Relaxed structures: Au2GaSn2

Films of Au2GaSn2 with (010) faces were cut to different thicknesses. Each has the bulk's composition, and bare surfaces. Indices refer to the conventional cell of the ordered crystal (Cmc21). The in-plane lattice was held at the bulk's, and all atoms relaxed.

The (010) surface of Au2GaSn2 (Cmc21), 6.5 Å film, relaxed in r2SCAN:
10
Lattice="8.5771 0 0 0 4.2957 0 0 0 18.1879" pbc="T T F"
Sn 5.624 0 6.614
Sn 3.591 2.148 7.21
Au 7.937 0 8.123
Ga 0.824 2.148 8.18
Au 6.137 2.148 8.663
Au 1.849 0 9.525
Ga 5.113 0 10.007
Au 3.648 2.148 10.065
Sn 7.88 0 10.978
Sn 1.336 2.148 11.574

The (010) surface of Au2GaSn2 (Cmc21), 6.5 Å film, relaxed in PBEsol:
10
Lattice="8.5178 0 0 0 4.2718 0 0 0 18.1879" pbc="T T F"
Sn 5.585 0 6.656
Sn 3.542 2.136 7.239
Au 7.894 0 8.126
Ga 0.797 2.136 8.223
Au 6.129 2.136 8.685
Au 1.87 0 9.503
Ga 5.056 0 9.965
Au 3.635 2.136 10.062
Sn 7.801 0 10.949
Sn 1.326 2.136 11.532

The (010) surface of Au2GaSn2 (Cmc21), 13.0 Å film, relaxed in r2SCAN:
20
Lattice="8.5771 0 0 0 4.2957 0 0 0 24.6656" pbc="T T F"
Sn 4.967 0 7.091
Sn 2.859 2.148 7.343
Ga 0.084 2.148 8.029
Au 7.377 0 8.389
Au 1.684 0 9.01
Au 5.343 2.148 9.035
Ga 5.741 0 10.589
Sn 2.476 2.148 10.628
Sn 8.482 0 11.218
Au 4.927 2.148 11.904
Au 0.639 2.148 12.762
Sn 4.193 0 13.448
Sn 6.764 2.148 14.038
Ga 1.453 0 14.076
Au 1.054 2.148 15.63
Au 5.973 0 15.656
Au 3.089 0 16.277
Ga 4.372 2.148 16.637
Sn 7.147 2.148 17.323
Sn 0.678 0 17.574

The (010) surface of Au2GaSn2 (Cmc21), 13.0 Å film, relaxed in PBEsol:
20
Lattice="8.5178 0 0 0 4.2718 0 0 0 24.6656" pbc="T T F"
Sn 4.905 0 7.162
Sn 2.809 2.136 7.303
Ga 0.074 2.136 8.176
Au 7.303 0 8.471
Au 1.684 0 8.963
Au 5.321 2.136 9.046
Ga 5.671 0 10.626
Sn 2.507 2.136 10.601
Sn 8.431 0 11.215
Au 4.929 2.136 11.921
Au 0.67 2.136 12.744
Sn 4.172 0 13.451
Ga 1.412 0 14.04
Sn 6.766 2.136 14.065
Au 1.062 2.136 15.619
Au 5.943 0 15.703
Au 3.044 0 16.194
Ga 4.333 2.136 16.49
Sn 7.068 2.136 17.362
Sn 0.646 0 17.504

The (010) surface of Au2GaSn2 (Cmc21), 19.4 Å film, relaxed in r2SCAN:
30
Lattice="8.5771 0 0 0 4.2957 0 0 0 31.1434" pbc="T T F"
Sn 4.716 0 7.006
Sn 2.64 2.148 7.415
Ga 8.472 2.148 8.091
Au 7.151 0 8.304
Au 5.208 2.148 8.911
Au 1.393 0 9.069
Ga 5.537 0 10.499
Sn 2.202 2.148 10.673
Sn 8.226 0 11.307
Au 4.736 2.148 11.765
Au 0.402 2.148 12.857
Sn 4.018 0 13.307
Sn 6.416 2.148 14.008
Ga 1.374 0 14.078
Au 5.56 0 15.587
Au 1.271 2.148 15.557
Sn 2.128 0 17.135
Ga 5.663 2.148 17.065
Sn 8.307 2.148 17.836
Au 4.691 0 18.286
Au 0.447 0 19.378
Sn 3.938 2.148 19.836
Sn 6.491 0 20.471
Ga 1.248 2.148 20.644
Au 5.682 2.148 22.074
Au 0.919 0 22.232
Au 2.863 2.148 22.839
Ga 4.183 0 23.052
Sn 6.929 0 23.728
Sn 0.428 2.148 24.137

The (010) surface of Au2GaSn2 (Cmc21), 19.4 Å film, relaxed in PBEsol:
30
Lattice="8.5178 0 0 0 4.2718 0 0 0 31.1434" pbc="T T F"
Sn 4.736 0 7.079
Sn 2.642 2.136 7.438
Ga 8.422 2.136 8.24
Au 7.115 0 8.457
Au 5.184 2.136 8.959
Au 1.445 0 9.059
Ga 5.407 0 10.539
Sn 2.213 2.136 10.699
Sn 8.142 0 11.294
Au 4.71 2.136 11.826
Au 0.394 2.136 12.842
Sn 3.954 0 13.36
Sn 6.402 2.136 14.044
Ga 1.302 0 14.069
Au 1.253 2.136 15.535
Au 5.512 0 15.608
Sn 2.143 0 17.099
Ga 5.561 2.136 17.075
Sn 8.213 2.136 17.783
Au 4.653 0 18.301
Au 0.451 0 19.317
Sn 3.883 2.136 19.849
Sn 6.472 0 20.445
Ga 1.148 2.136 20.604
Au 5.704 2.136 22.084
Au 0.925 0 22.185
Au 2.856 2.136 22.686
Ga 4.163 0 22.904
Sn 6.901 0 23.706
Sn 0.478 2.136 24.065
